Relaxed structures: Ti3Mo3C4Si2

In Ti3Mo3C4Si2, every Ti atom was replaced by Zr, Hf or Ta. Each began in the structure of Ti3Mo3C4Si2, and the atoms and the lattice relaxed within its symmetry.

Hf3Mo3C4Si2 (P-3m1), held on the lattice of Ti3Mo3C4Si2, relaxed in PBE (VASP):
{"group": "P-3m1", "cell": {"a": 3.066, "c": 17.614}, "sites": [["C", "2d", "1/3", "2/3", 0.5772], ["C", "2d", "1/3", "2/3", 0.9307], ["Hf", "1b", 0, 0, 0.5], ["Hf", "2d", "1/3", "2/3", 0.1408], ["Mo", "1a", 0, 0, 0], ["Mo", "2d", "1/3", "2/3", 0.3571], ["Si", "2c", 0, 0, 0.2553]]}
